Computed properties of Ti3Ru2CoAl3 (P-62m)

Ti3Ru2CoAl3 was built from Ti3Ir2NiAl3 (P-62m) by replacing Ni by Co, then replacing Ir by Ru.

Method
Our DFT code relaxed the cell in r2SCAN, with our DFT code's soft PAW datasets, plane waves to 500 eV, Gaussian smearing of 0.1 eV. That geometry also served for PBEsol+SOC (VASP). A copy was also relaxed with the hybrid HSE06 (our DFT code) and PBEsol (our DFT code).

Computing times, on virtual CPUs of a shared AMD EPYC server
Method | k-points | One run
r2SCAN (our DFT code) | 5×5×11 | 47 s on 1 CPU
PBEsol (our DFT code) | 5×5×11 | 27 s on 1 CPU
PBEsol+SOC (VASP) | 5×5×11 | not given
r2SCAN+rVV10 (our DFT code) | 5×5×11 | 59 s on 2 CPUs
mBEEF (VASP) | 5×5×11 | not given
HSE06 (our DFT code) | 5×5×10 | 92 s on 4 CPUs
PBEsol+DMFT (w2dynamics) | 14×6×6 | not given
One run is the wall time to compute the 9-atom cell from scratch, at fixed geometry with those k-points, plus any analysis of its bands, orbitals and charges, which differs between methods. DMFT's k-points and times are for primitive cells, which can have fewer atoms, and one run covers its bands and all the iterations of its loop.

The properties listed below are for a state with no moment on Co. HSE06 tends to make a metal's bands too wide and its moments too large, so a GGA is often nearer to measurement. The density of states is a broadened average over interpolated bands, and can be 20% or more from the value at the Fermi level itself.

Structure
The crystal is hexagonal (P-62m). Its primitive cell in extended XYZ format, in Å:
9
Lattice="-3.5385 6.1289 0 -3.5385 -6.1289 0 0 0 3.0122" pbc="T T T"
Al -0.938 -1.625 1.506
Al -0.938 1.625 1.506
Al -5.2 0 1.506
Ti -2.157 -3.737 0
Ti -2.157 3.737 0
Ti -2.762 0 0
Co 0 0 0
Ru -3.539 2.043 1.506
Ru -3.539 -2.043 1.506

Properties
Property | Method and value
Formation energy (eV/atom) | r2SCAN gives −0.572, HSE06 gives −0.602, PBEsol gives −0.548
Volume per atom (Å³) | r2SCAN gives 14.52, HSE06 gives 14.39, PBEsol gives 14.31
Bulk modulus (GPa) | PBEsol gives 173
Density of states at E_F (states/eV per atom) | r2SCAN gives 0.64, HSE06 gives 0.43, PBEsol gives 0.71, PBEsol+SOC gives 0.73
Shear modulus (GPa) | PBEsol gives 62
Debye temperature from elasticity (K) | PBEsol gives 434
Highest phonon at Γ (cm⁻¹) | r2SCAN gives 360, HSE06 gives 381, PBEsol gives 358

It has no band gap in r2SCAN. It has none in HSE06 either. The machine-learned potential MACE-MPA-0 disagrees on the shear modulus, giving 46 GPa. Dynamical mean-field theory (PBEsol+DMFT in w2dynamics; U = 7.3 eV and J = 0.88 eV on Co d; U = 4.7 eV and J = 0.62 eV on Ru d; U = 3.7 eV and J = 0.57 eV on Ti d) describes the paramagnet at 600 K. Such results depend on U and J. The paramagnet is a Fermi liquid. It has a mass enhancement of 1.2 and no large unscreened d moment.

Stability
At 0 K, r2SCAN finds no imaginary vibration at the zone centre.